Tetragonal CsLiSe from first principles

This crystal was derived from CsRbSe (P42/mmc) by replacing Rb by Li.

The geometry is from PBEsol (VASP, 520 eV cutoff) under symmetry constraints. Values from the hybrid HSE06 (VASP), the machine-learned potential PET-OMat-S and r2SCAN (GPAW) follow a separate relaxation.

Computing times, on virtual CPUs of a shared Intel Xeon server
Method | k-points | One run
PBEsol (VASP) | 5×5×4 | not given
r2SCAN (GPAW) | 5×5×4 | 82 s on 2 CPUs
mBEEF (VASP) | 5×5×4 | not given
HSE06 (VASP) | 3×3×2 | not given
PET-OMat-S | n/a | under 1 s on 1 CPU
One run is the wall time to compute the 6-atom cell from scratch, at fixed geometry with those k-points, plus any analysis of its bands, orbitals and charges, which differs between methods. Semilocal runs correct the energies, forces and stresses of HSE06 (VASP) for a coarse k-mesh, and a single run's time leaves them out.

A machine-learned potential finds that this structure, once disturbed, distorts and gains at least 322 meV per atom. The HSE06 k-mesh is coarse, which can put its gap about 0.05 eV off.

Tetragonal, P42/mmc (No. 131), with a = 5.464 Å, c = 7.521 Å
Se 2c (0, 1/2, 0)
Li 2f (1/2, 1/2, 1/4)
Cs 2e (0, 0, 1/4)

Property | Method and value
Band gap (eV) | PBEsol gives 0.91, HSE06 gives 1.75, r2SCAN gives 1.33
Formation energy (eV/atom) | PBEsol gives −0.759, HSE06 gives −0.829, PET-OMat-S gives −0.752, r2SCAN gives −0.903
Volume per atom (Å³) | PBEsol gives 37.43, HSE06 gives 38.81, PET-OMat-S gives 39.49, r2SCAN gives 39.33
Harmonic-mean electron mass (m_e) | PBEsol gives 0.325, HSE06 gives 0.345, r2SCAN gives 0.349
Harmonic-mean hole mass (m_e) | PBEsol gives 1.58, HSE06 gives 1.67, r2SCAN gives 1.83
Mean electronic permittivity | PBEsol gives 4.24
Highest TO phonon at Γ (cm⁻¹) | PBEsol gives 183, HSE06 gives 174, PET-OMat-S gives 172, r2SCAN gives 190

In PBEsol the gap is indirect; the valence edge is mainly Se p; the conduction edge is mainly Se s and Li s.

At 0 K, PBEsol finds it unstable, with imaginary vibration at the zone centre (down to 147i cm⁻¹).